Relaxed structures: CaInAlSe4

Biaxial strain was applied to CaInAlSe4 in the (100) plane. Positive strain is tensile. The atoms and the rest of the lattice relaxed, so that the only stress is the imposed one.

CaInAlSe4 (I-4), relaxed in LDA (GPAW) (doubtful: it relaxed to a cell whose proportions differ from the given one's by over 8%):
{"group": "I-4", "cell": {"a": 6.638, "c": 8.299}, "sites": [["Al", "2d", 0, 0.5, 0.75], ["Ca", "2a", 0, 0, 0], ["In", "2b", 0, 0, 0.5], ["Se", "8g", 0.2205, 0.7644, 0.6671]]}

CaInAlSe4 (I-4), relaxed in OFR2 (VASP) (doubtful: it relaxed to a cell whose proportions differ from the given one's by over 8%):
{"group": "I-4", "cell": {"a": 6.669, "c": 8.743}, "sites": [["Al", "2d", 0, 0.5, 0.75], ["Ca", "2a", 0, 0, 0], ["In", "2b", 0, 0, 0.5], ["Se", "8g", 0.2182, 0.7588, 0.6591]]}

CaInAlSe4 (I-4), -2% biaxial strain in the (100) plane, relaxed in HSE06 (VASP):
{"group": "C2", "cell": {"a": 9.241, "b": 9.312, "c": 6.503, "beta": 133.24}, "sites": [["Al", "2b", 0, 0.7502, 0.5], ["Ca", "2a", 0, 0.0133, 0], ["In", "2a", 0, 0.4967, 0], ["Se", "4c", 0.2123, 0.649, 0.4538], ["Se", "4c", 0.2499, 0.8459, 0.9663]]}

CaInAlSe4 (I-4), -2% biaxial strain in the (100) plane, relaxed in PBEsol (VASP):
{"group": "C2", "cell": {"a": 9.415, "b": 8.425, "c": 6.56, "beta": 134.05}, "sites": [["Al", "2b", 0, 0.2498, 0.5], ["Ca", "2a", 0, 0.9961, 0], ["In", "2a", 0, 0.5038, 0], ["Se", "4c", 0.2183, 0.3336, 0.9834], ["Se", "4c", 0.2373, 0.6666, 0.4612]]}

CaInAlSe4 (I-4), -2% biaxial strain in the (100) plane, relaxed in r2SCAN (VASP):
{"group": "C2", "cell": {"a": 9.289, "b": 8.987, "c": 6.558, "beta": 133.12}, "sites": [["Al", "2b", 0, 0.7501, 0.5], ["Ca", "2a", 0, 0.0155, 0], ["In", "2a", 0, 0.4972, 0], ["Se", "4c", 0.2139, 0.6516, 0.4535], ["Se", "4c", 0.2489, 0.3419, 0.0317]]}

CaInAlSe4 (I-4), -2% biaxial strain in the (100) plane, relaxed in OFR2 (VASP):
{"group": "C2", "cell": {"a": 9.328, "b": 8.568, "c": 6.535, "beta": 133.66}, "sites": [["Al", "2b", 0, 0.7502, 0.5], ["Ca", "2a", 0, 0.0091, 0], ["In", "2a", 0, 0.4972, 0], ["Se", "4c", 0.2186, 0.6607, 0.4546], ["Se", "4c", 0.2415, 0.336, 0.019]]}

CaInAlSe4 (I-4), -1% biaxial strain in the (100) plane, relaxed in HSE06 (VASP):
{"group": "C2", "cell": {"a": 9.317, "b": 9.407, "c": 6.569, "beta": 134.16}, "sites": [["Al", "2b", 0, 0.7501, 0.5], ["Ca", "2a", 0, 0.0062, 0], ["In", "2a", 0, 0.4984, 0], ["Se", "4c", 0.2121, 0.6492, 0.4568], ["Se", "4c", 0.2488, 0.3484, 0.0346]]}

CaInAlSe4 (I-4), -1% biaxial strain in the (100) plane, relaxed in PBEsol (VASP):
{"group": "C2", "cell": {"a": 9.443, "b": 8.51, "c": 6.627, "beta": 134.54}, "sites": [["Al", "2b", 0, 0.7501, 0.5], ["Ca", "2a", 0, 0.0024, 0], ["In", "2a", 0, 0.4982, 0], ["Se", "4c", 0.2187, 0.6646, 0.4553], ["Se", "4c", 0.2382, 0.3351, 0.0169]]}

CaInAlSe4 (I-4), -1% biaxial strain in the (100) plane, relaxed in r2SCAN (VASP):
{"group": "C2", "cell": {"a": 9.368, "b": 9.079, "c": 6.624, "beta": 134.02}, "sites": [["Al", "2b", 0, 0.75, 0.5], ["Ca", "2a", 0, 0.0084, 0], ["In", "2a", 0, 0.4986, 0], ["Se", "4c", 0.2135, 0.6519, 0.4562], ["Se", "4c", 0.2477, 0.3446, 0.0326]]}

CaInAlSe4 (I-4), -1% biaxial strain in the (100) plane, relaxed in OFR2 (VASP):
{"group": "C2", "cell": {"a": 9.371, "b": 8.655, "c": 6.602, "beta": 134.28}, "sites": [["Al", "2b", 0, 0.7501, 0.5], ["Ca", "2a", 0, 0.0052, 0], ["In", "2a", 0, 0.4987, 0], ["Se", "4c", 0.2185, 0.6598, 0.4568], ["Se", "4c", 0.2415, 0.3382, 0.0212]]}

CaInAlSe4 (I-4), +1% biaxial strain in the (100) plane, relaxed in HSE06 (VASP):
{"group": "C2", "cell": {"a": 9.353, "b": 9.597, "c": 6.585, "beta": 134.23}, "sites": [["Al", "2b", 0, 0.2499, 0.5], ["Ca", "2a", 0, 0.9947, 0], ["In", "2a", 0, 0.5017, 0], ["Se", "4c", 0.2096, 0.3532, 0.4572], ["Se", "4c", 0.249, 0.1486, 0.9609]]}

CaInAlSe4 (I-4), +1% biaxial strain in the (100) plane, relaxed in PBEsol (VASP):
{"group": "C2", "cell": {"a": 9.472, "b": 8.682, "c": 6.657, "beta": 134.46}, "sites": [["Al", "2b", 0, 0.2499, 0.5], ["Ca", "2a", 0, 0.9968, 0], ["In", "2a", 0, 0.5015, 0], ["Se", "4c", 0.2165, 0.3395, 0.4557], ["Se", "4c", 0.2412, 0.6614, 0.0226]]}

CaInAlSe4 (I-4), +1% biaxial strain in the (100) plane, relaxed in r2SCAN (VASP):
{"group": "C2", "cell": {"a": 9.408, "b": 9.262, "c": 6.642, "beta": 134.09}, "sites": [["Al", "2b", 0, 0.2499, 0.5], ["Ca", "2a", 0, 0.9926, 0], ["In", "2a", 0, 0.5016, 0], ["Se", "4c", 0.211, 0.3508, 0.4566], ["Se", "4c", 0.25, 0.6522, 0.037]]}

CaInAlSe4 (I-4), +1% biaxial strain in the (100) plane, relaxed in OFR2 (VASP):
{"group": "C2", "cell": {"a": 9.419, "b": 8.83, "c": 6.629, "beta": 134.35}, "sites": [["Al", "2b", 0, 0.2499, 0.5], ["Ca", "2a", 0, 0.9955, 0], ["In", "2a", 0, 0.5015, 0], ["Se", "4c", 0.2161, 0.3435, 0.4573], ["Se", "4c", 0.244, 0.6581, 0.0259]]}

CaInAlSe4 (I-4), +2% biaxial strain in the (100) plane, relaxed in HSE06 (VASP):
{"group": "C2", "cell": {"a": 9.333, "b": 9.692, "c": 6.532, "beta": 133.52}, "sites": [["Al", "2b", 0, 0.2497, 0.5], ["Ca", "2a", 0, 0.9905, 0], ["In", "2a", 0, 0.5034, 0], ["Se", "4c", 0.2074, 0.3554, 0.4548], ["Se", "4c", 0.2463, 0.1478, 0.9582]]}

CaInAlSe4 (I-4), +2% biaxial strain in the (100) plane, relaxed in PBEsol (VASP):
{"group": "C2", "cell": {"a": 9.455, "b": 8.768, "c": 6.618, "beta": 133.77}, "sites": [["Al", "2b", 0, 0.2498, 0.5], ["Ca", "2a", 0, 0.9918, 0], ["In", "2a", 0, 0.5029, 0], ["Se", "4c", 0.2144, 0.3424, 0.4536], ["Se", "4c", 0.2443, 0.6604, 0.0258]]}

CaInAlSe4 (I-4), +2% biaxial strain in the (100) plane, relaxed in r2SCAN (VASP):
{"group": "C2", "cell": {"a": 9.353, "b": 9.354, "c": 6.589, "beta": 133.16}, "sites": [["Al", "2b", 0, 0.2498, 0.5], ["Ca", "2a", 0, 0.9854, 0], ["In", "2a", 0, 0.5032, 0], ["Se", "4c", 0.2091, 0.3538, 0.4538], ["Se", "4c", 0.2465, 0.152, 0.9595]]}

CaInAlSe4 (I-4), +2% biaxial strain in the (100) plane, relaxed in LDA (GPAW):
{"group": "C2", "cell": {"a": 9.412, "b": 8.464, "c": 6.565, "beta": 134.0}, "sites": [["Al", "2b", 0, 0.2498, 0.5], ["Ca", "2a", 0, 0.9942, 0], ["In", "2a", 0, 0.5033, 0], ["Se", "4c", 0.2159, 0.3375, 0.4526], ["Se", "4c", 0.2402, 0.6638, 0.0195]]}

CaInAlSe4 (I-4), +2% biaxial strain in the (100) plane, relaxed in OFR2 (VASP):
{"group": "C2", "cell": {"a": 9.354, "b": 8.917, "c": 6.585, "beta": 133.36}, "sites": [["Al", "2b", 0, 0.2497, 0.5], ["Ca", "2a", 0, 0.9873, 0], ["In", "2a", 0, 0.5027, 0], ["Se", "4c", 0.2144, 0.3472, 0.4548], ["Se", "4c", 0.248, 0.6579, 0.0302]]}

CaInAlSe4 (I-4), +2% biaxial strain in the (100) plane, other dimensions held, relaxed in HSE06 (VASP):
{"group": "C2", "cell": {"a": 9.479, "b": 9.692, "c": 6.636, "beta": 134.43}, "sites": [["Al", "2b", 0, 0.2499, 0.5], ["Ca", "2a", 0, 0.997, 0], ["In", "2a", 0, 0.502, 0], ["Se", "4c", 0.2058, 0.3553, 0.4573], ["Se", "4c", 0.2468, 0.1453, 0.9554]]}

CaInAlSe4 (I-4), +2% biaxial strain in the (100) plane, other dimensions held, relaxed in PBEsol (VASP):
{"group": "C2", "cell": {"a": 9.561, "b": 8.768, "c": 6.694, "beta": 134.43}, "sites": [["Al", "2b", 0, 0.7501, 0.5], ["Ca", "2a", 0, 0.0029, 0], ["In", "2a", 0, 0.4978, 0], ["Se", "4c", 0.2131, 0.658, 0.9711], ["Se", "4c", 0.2438, 0.3416, 0.46]]}

CaInAlSe4 (I-4), +2% biaxial strain in the (100) plane, other dimensions held, relaxed in r2SCAN (VASP):
{"group": "C2", "cell": {"a": 9.557, "b": 9.354, "c": 6.691, "beta": 134.43}, "sites": [["Al", "2b", 0, 0.7501, 0.5], ["Ca", "2a", 0, 0.0033, 0], ["In", "2a", 0, 0.4979, 0], ["Se", "4c", 0.2071, 0.6477, 0.9572], ["Se", "4c", 0.2484, 0.8517, 0.5384]]}

CaInAlSe4 (I-4), +2% biaxial strain in the (100) plane, other dimensions held, relaxed in OFR2 (VASP):
{"group": "C2", "cell": {"a": 9.526, "b": 8.917, "c": 6.669, "beta": 134.43}, "sites": [["Al", "2b", 0, 0.7503, 0.5], ["Ca", "2a", 0, 0.0029, 0], ["In", "2a", 0, 0.4979, 0], ["Se", "4c", 0.2125, 0.6542, 0.9678], ["Se", "4c", 0.2462, 0.3452, 0.4618]]}
